Relaxed structures: FeSi2

In FeSi2, one Fe atom in 8 was replaced by Cr or Cu. All runs used one cell of 24 atoms, in which the atoms and the lattice relaxed.

Cr substituting for Fe in FeSi2 (P4/mmm), 1 in 8, relaxed in r2SCAN:
{"group": "I4/mmm", "cell": {"a": 7.638, "c": 10.208}, "sites": [["Cr", "2a", 0, 0, 0], ["Fe", "2b", 0, 0, 0.5], ["Fe", "4c", 0, 0.5, 0], ["Fe", "8h", 0.2454, 0.2454, 0.5], ["Si", "16n", 0, 0.2496, 0.3643], ["Si", "16n", 0, 0.2498, 0.1346]]}

Cr substituting for Fe in FeSi2 (P4/mmm), 1 in 8, relaxed in PBEsol:
{"group": "I4/mmm", "cell": {"a": 7.62, "c": 10.214}, "sites": [["Cr", "2a", 0, 0, 0], ["Fe", "2b", 0, 0, 0.5], ["Fe", "4c", 0, 0.5, 0], ["Fe", "8h", 0.2456, 0.2456, 0.5], ["Si", "16n", 0, 0.2497, 0.3639], ["Si", "16n", 0, 0.2501, 0.135]]}

Cu substituting for Fe in FeSi2 (P4/mmm), 1 in 8, spin-polarized, relaxed in r2SCAN:
{"group": "I4/mmm", "cell": {"a": 7.677, "c": 10.186}, "sites": [["Cu", "2a", 0, 0, 0], ["Fe", "2b", 0, 0, 0.5], ["Fe", "4c", 0, 0.5, 0], ["Fe", "8h", 0.2487, 0.2487, 0.5], ["Si", "16n", 0, 0.2493, 0.3661], ["Si", "16n", 0, 0.2575, 0.1364]]}

Cu substituting for Fe in FeSi2 (P4/mmm), 1 in 8, spin-polarized, relaxed in PBEsol:
{"group": "I4/mmm", "cell": {"a": 7.611, "c": 10.245}, "sites": [["Cu", "2a", 0, 0, 0], ["Fe", "2b", 0, 0, 0.5], ["Fe", "4c", 0, 0.5, 0], ["Fe", "8h", 0.2495, 0.2495, 0.5], ["Si", "16n", 0, 0.2487, 0.3654], ["Si", "16n", 0, 0.2564, 0.1379]]}
